Relaxed structures: HfTiO4

One point defect at a time was put into HfTiO4: O vacancy (site 2 of 4); Hf-on-Ti antisite. The perfect cell has 36 atoms. Its lattice was held, and the atoms relaxed.

A neutral O vacancy (site 2 of 4) in HfTiO4 (C2/m), 36-atom cell, relaxed in PBEsol (Quantum ESPRESSO):
35
Lattice="0 -7.7533 -0.0001 -5.8273 1.9434 -5.0207 5.8273 1.9434 -5.0207" pbc="T T T"
O 0 -0.976 -9.247
Ti 0 -2.902 -8.845
Hf 0 0.97 -8.702
O -1.93 1.083 -8.178
O 1.93 1.083 -8.178
O 0 -2.973 -6.868
O -3.885 0.956 -6.593
O 0 0.977 -6.571
O 3.885 0.956 -6.593
Hf -1.949 -2.914 -6.359
Hf 1.949 -2.914 -6.359
Ti -1.941 0.972 -6.193
Ti 1.941 0.972 -6.193
O -1.962 -4.888 -5.822
O 1.962 -4.888 -5.822
O -1.936 -0.926 -5.827
O 1.936 -0.926 -5.827
O -1.998 -2.95 -4.233
O 1.998 -2.95 -4.233
O -1.916 1.016 -4.217
O 1.916 1.016 -4.217
Ti -1.933 -4.849 -3.852
Ti 1.933 -4.849 -3.852
Hf -1.946 -0.969 -3.696
Hf 1.946 -0.969 -3.696
O -3.897 -4.925 -3.466
O 3.897 -4.925 -3.466
O 0 -4.817 -3.46
O 0 -0.97 -3.22
O -1.931 -4.82 -1.866
O 1.931 -4.82 -1.866
Hf 0 -4.83 -1.299
Ti 0 -0.941 -1.202
O 0 -6.844 -0.778
O 0 -2.814 -0.727
